Relaxed structures: La2Sc

In La2Sc, every La atom was replaced by Ge or Y. Each began in the structure of La2Sc, and the atoms and the lattice relaxed within its symmetry.

La2Sc (Cmcm), relaxed in r2SCAN (our DFT code):
{"group": "Cmcm", "cell": {"a": 11.327, "b": 6.191, "c": 5.684}, "sites": [["La", "8g", 0.1543, 0.1907, 0.75], ["Sc", "4c", 0, 0.3375, 0.25]]}

La2Sc (Cmcm), relaxed in PBEsol (our DFT code):
{"group": "Cmcm", "cell": {"a": 10.893, "b": 6.003, "c": 5.64}, "sites": [["La", "8g", 0.1583, 0.1879, 0.75], ["Sc", "4c", 0, 0.3308, 0.25]]}

La2Sc (Cmcm), relaxed in LDA (VASP):
{"group": "Cmcm", "cell": {"a": 10.78, "b": 5.849, "c": 5.562}, "sites": [["La", "8g", 0.1572, 0.1931, 0.75], ["Sc", "4c", 0, 0.3246, 0.25]]}

La2Sc (Cmcm), relaxed in SG4 (VASP):
{"group": "Cmcm", "cell": {"a": 10.9, "b": 6.043, "c": 5.65}, "sites": [["La", "8g", 0.1586, 0.1863, 0.75], ["Sc", "4c", 0, 0.3328, 0.25]]}

La2Sc (Cmcm), relaxed in r2SCAN+SOC (our DFT code):
{"group": "Cmcm", "cell": {"a": 11.353, "b": 6.17, "c": 5.687}, "sites": [["La", "8g", 0.1542, 0.1923, 0.75], ["Sc", "4c", 0, 0.3357, 0.25]]}

La2Sc (Cmcm), relaxed in HSE06 (our DFT code):
{"group": "Cmcm", "cell": {"a": 11.412, "b": 6.217, "c": 5.745}, "sites": [["La", "8g", 0.1553, 0.1876, 0.75], ["Sc", "4c", 0, 0.3328, 0.25]]}

La2Sc (Cmcm), relaxed in HISS (our DFT code) (doubtful: it relaxed to a cell whose proportions differ from the given one's by over 8%):
{"group": "Cmcm", "cell": {"a": 12.259, "b": 5.967, "c": 5.779}, "sites": [["La", "8g", 0.1509, 0.2135, 0.75], ["Sc", "4c", 0, 0.3023, 0.25]]}

La2Sc (Cmcm), relaxed in rev-vdW-DF2 (CP2K):
{"group": "Cmcm", "cell": {"a": 11.318, "b": 6.072, "c": 5.772}, "sites": [["La", "8g", 0.155, 0.1973, 0.75], ["Sc", "4c", 0, 0.3249, 0.25]]}

Ge2Sc (Fmmm), unstable to distortion according to a learned potential, relaxed in r2SCAN (our DFT code):
{"group": "Fmmm", "cell": {"a": 4.485, "b": 5.218, "c": 9.523}, "sites": [["Ge", "8i", 0, 0, 0.1822], ["Sc", "4b", 0, 0, 0.5]]}

Ge2Sc (Fmmm), unstable to distortion according to a learned potential, relaxed in PBEsol (our DFT code):
{"group": "Fmmm", "cell": {"a": 4.474, "b": 5.111, "c": 9.469}, "sites": [["Ge", "8i", 0, 0, 0.1805], ["Sc", "4b", 0, 0, 0.5]]}

Ge2Sc (Fmmm), unstable to distortion according to a learned potential, relaxed in LDA (VASP):
{"group": "Fmmm", "cell": {"a": 4.407, "b": 5.086, "c": 9.403}, "sites": [["Ge", "8i", 0, 0, 0.1797], ["Sc", "4b", 0, 0, 0.5]]}

Ge2Sc (Fmmm), unstable to distortion according to a learned potential, relaxed in SG4 (VASP):
{"group": "Fmmm", "cell": {"a": 4.495, "b": 5.077, "c": 9.454}, "sites": [["Ge", "8i", 0, 0, 0.1812], ["Sc", "4b", 0, 0, 0.5]]}

Ge2Sc (Fmmm), unstable to distortion according to a learned potential, relaxed in r2SCAN+SOC (our DFT code):
{"group": "Fmmm", "cell": {"a": 4.488, "b": 5.216, "c": 9.519}, "sites": [["Ge", "8i", 0, 0, 0.1823], ["Sc", "4b", 0, 0, 0.5]]}

Ge2Sc (Fmmm), unstable to distortion according to a learned potential, relaxed in HSE06 (our DFT code):
{"group": "Fmmm", "cell": {"a": 4.369, "b": 5.283, "c": 9.671}, "sites": [["Ge", "8i", 0, 0, 0.18], ["Sc", "4b", 0, 0, 0.5]]}

Ge2Sc (Fmmm), unstable to distortion according to a learned potential, relaxed in HISS (our DFT code):
{"group": "Fmmm", "cell": {"a": 4.343, "b": 5.287, "c": 9.641}, "sites": [["Ge", "8i", 0, 0, 0.1809], ["Sc", "4b", 0, 0, 0.5]]}

Ge2Sc (Fmmm), unstable to distortion according to a learned potential, relaxed in rev-vdW-DF2 (CP2K):
{"group": "Fmmm", "cell": {"a": 4.514, "b": 5.261, "c": 9.682}, "sites": [["Ge", "8i", 0, 0, 0.1768], ["Sc", "4b", 0, 0, 0.5]]}

Y2Sc (Cmcm), relaxed in r2SCAN (our DFT code):
{"group": "Cmcm", "cell": {"a": 10.719, "b": 6.171, "c": 5.518}, "sites": [["Sc", "4c", 0, 0.3395, 0.25], ["Y", "8g", 0.1626, 0.1712, 0.75]]}

Y2Sc (Cmcm), relaxed in PBEsol (our DFT code):
{"group": "Cmcm", "cell": {"a": 10.502, "b": 6.046, "c": 5.407}, "sites": [["Sc", "4c", 0, 0.3391, 0.25], ["Y", "8g", 0.1629, 0.1713, 0.75]]}

Y2Sc (Cmcm), relaxed in LDA (VASP):
{"group": "Cmcm", "cell": {"a": 10.337, "b": 5.952, "c": 5.319}, "sites": [["Sc", "4c", 0, 0.3396, 0.25], ["Y", "8g", 0.1627, 0.1717, 0.75]]}

Y2Sc (Cmcm), relaxed in SG4 (VASP):
{"group": "Cmcm", "cell": {"a": 10.537, "b": 6.069, "c": 5.433}, "sites": [["Sc", "4c", 0, 0.3388, 0.25], ["Y", "8g", 0.1631, 0.1711, 0.75]]}

Y2Sc (Cmcm), relaxed in r2SCAN+SOC (our DFT code):
{"group": "Cmcm", "cell": {"a": 10.715, "b": 6.174, "c": 5.512}, "sites": [["Sc", "4c", 0, 0.3398, 0.25], ["Y", "8g", 0.1627, 0.171, 0.75]]}

Y2Sc (Cmcm), relaxed in HSE06 (our DFT code):
{"group": "Cmcm", "cell": {"a": 10.742, "b": 6.194, "c": 5.552}, "sites": [["Sc", "4c", 0, 0.3383, 0.25], ["Y", "8g", 0.1631, 0.1714, 0.75]]}

Y2Sc (Cmcm), relaxed in HISS (our DFT code):
{"group": "Cmcm", "cell": {"a": 10.796, "b": 6.202, "c": 5.627}, "sites": [["Sc", "4c", 0, 0.3379, 0.25], ["Y", "8g", 0.1627, 0.1712, 0.75]]}

Y2Sc (Cmcm), relaxed in rev-vdW-DF2 (CP2K):
{"group": "Cmcm", "cell": {"a": 10.587, "b": 6.083, "c": 5.455}, "sites": [["Sc", "4c", 0, 0.3392, 0.25], ["Y", "8g", 0.1628, 0.1719, 0.75]]}

Y2Sc (Cmcm), held on the lattice of La2Sc, relaxed in r2SCAN (our DFT code):
{"group": "Cmcm", "cell": {"a": 11.327, "b": 6.192, "c": 5.685}, "sites": [["Sc", "4c", 0, 0.3327, 0.25], ["Y", "8g", 0.1602, 0.1781, 0.75]]}

Y2Sc (Cmcm), held on the lattice of La2Sc, relaxed in PBEsol (our DFT code):
{"group": "Cmcm", "cell": {"a": 10.901, "b": 6.001, "c": 5.637}, "sites": [["Sc", "4c", 0, 0.333, 0.25], ["Y", "8g", 0.1616, 0.1756, 0.75]]}

Y2Sc (Cmcm), held on the lattice of La2Sc, relaxed in LDA (VASP):
{"group": "Cmcm", "cell": {"a": 10.782, "b": 5.847, "c": 5.562}, "sites": [["Sc", "4c", 0, 0.331, 0.25], ["Y", "8g", 0.1608, 0.1778, 0.75]]}

Y2Sc (Cmcm), held on the lattice of La2Sc, relaxed in SG4 (VASP):
{"group": "Cmcm", "cell": {"a": 10.899, "b": 6.044, "c": 5.65}, "sites": [["Sc", "4c", 0, 0.3337, 0.25], ["Y", "8g", 0.162, 0.1747, 0.75]]}

Y2Sc (Cmcm), held on the lattice of La2Sc, relaxed in r2SCAN+SOC (our DFT code):
{"group": "Cmcm", "cell": {"a": 11.356, "b": 6.169, "c": 5.687}, "sites": [["Sc", "4c", 0, 0.3316, 0.25], ["Y", "8g", 0.16, 0.1791, 0.75]]}

Y2Sc (Cmcm), held on the lattice of La2Sc, relaxed in HSE06 (our DFT code):
{"group": "Cmcm", "cell": {"a": 11.405, "b": 6.217, "c": 5.745}, "sites": [["Sc", "4c", 0, 0.3309, 0.25], ["Y", "8g", 0.1598, 0.1789, 0.75]]}

Y2Sc (Cmcm), held on the lattice of La2Sc, relaxed in HISS (our DFT code) (doubtful: it relaxed to a cell whose proportions differ from the given one's by over 8%):
{"group": "Cmcm", "cell": {"a": 12.254, "b": 5.967, "c": 5.78}, "sites": [["Sc", "4c", 0, 0.2568, 0.25], ["Y", "8g", 0.1526, 0.2442, 0.75]]}

Y2Sc (Cmcm), held on the lattice of La2Sc, relaxed in rev-vdW-DF2 (CP2K):
{"group": "Cmcm", "cell": {"a": 11.318, "b": 6.072, "c": 5.772}, "sites": [["Sc", "4c", 0, 0.3304, 0.25], ["Y", "8g", 0.1601, 0.1786, 0.75]]}
